Co8Fe5RuNi2 (Fmm2)

This crystal was modelled from Mn4Fe3Ni (Pmm2; itself made from Fe by substitution) by replacing Mn by Co, then replacing 16.7% of the Fe by Ru in an ordered pattern.

Method
The DFT code relaxed the cell in PBEsol, with the DFT code's soft PAW datasets, plane waves to 420 eV, Gaussian smearing of 0.1 eV. That geometry also served for the hybrid HSE06.

Computing times, on virtual CPUs of a shared AMD EPYC server
Method | k-points | One run
PBEsol | 7×7×7 | 4.7 min on 2 CPUs
HSE06 | 7×7×7 | 5.4 min on 16 CPUs
HSE12s | 7×7×7 | 5.3 min on 16 CPUs
PBEsol+DMFT (w2dynamics) | 8×8×8 | not given
One run is the wall time to compute the 16-atom cell from scratch, at fixed geometry with those k-points, plus any analysis of its bands, orbitals and charges, which differs between methods. DMFT's k-points and times are for primitive cells, which can have fewer atoms, and one run covers its bands and all the iterations of its loop.

HSE06 tends to make a metal's bands too wide and its moments too large, so a GGA is often nearer to measurement. The density of states is a broadened average over interpolated bands, and can be 20% or more from the value at the Fermi level itself. The spins were started parallel, and another order may lie lower. A review of the runs doubts the formation energy from HSE06 and HSE12s, as the result may owe much to the strain of another method's geometry.

Structure
The crystal is orthorhombic (Fmm2). Its primitive cell in POSCAR format:
Co8Fe5RuNi2
1.0
-3.4842 3.4928 0
-3.4842 -3.4928 0
3.4842 0 7.1082
Co Ru Fe Ni
8 1 5 2
Direct
0.8734 0.8734 0.2468
0.3733 0.3733 0.2465
0.0018 0.5005 0.0024
0.5005 0.0018 0.0024
0.6269 0.1269 0.7537
0.1269 0.6269 0.7537
0.2511 0.7472 0.4983
0.7472 0.2511 0.4983
0.1239 0.1239 0.7478
0.6288 0.6288 0.7577
0.2519 0.2519 0.4996
0.7477 0.7477 0.4996
0.3723 0.8723 0.2447
0.8723 0.3723 0.2447
0.9994 0.9994 0.002
0.5026 0.5026 0.002

Properties
Formation energy (eV/atom): PBEsol gives 0.061
Spin moment per atom (μB): PBEsol gives 1.56, HSE06 gives 2.07
Volume per atom (Å³): PBEsol gives 10.81
Density of states within 0.4 eV of E_F (states/eV per atom): PBEsol gives 1.29, HSE06 gives 0.33

It has no band gap in PBEsol, and the states at the Fermi level are mainly Co d and Fe d. It has none in HSE06 or HSE12s either. r2SCAN in a DFT program has no result, as it relaxes the crystal to another structure. Dynamical mean-field theory (PBEsol+DMFT in w2dynamics; U = 7.3 eV and J = 0.88 eV on Co d; U = 6.6 eV and J = 0.82 eV on Fe d; U = 8.5 eV and J = 0.93 eV on Ni d; U = 4.7 eV and J = 0.62 eV on Ru d) describes the paramagnet at 600 K. Such results depend on U and J. The paramagnet is a metal whose carriers scatter off the localised d electrons of Fe, so no mass enhancement is given. It has unscreened d moments of up to 1.9 μB.

Stability
At 0 K, the machine-learned potential SevenNet-l3i5 finds no imaginary vibration in a supercell of 64 atoms. In PBEsol it is unstable against its elements.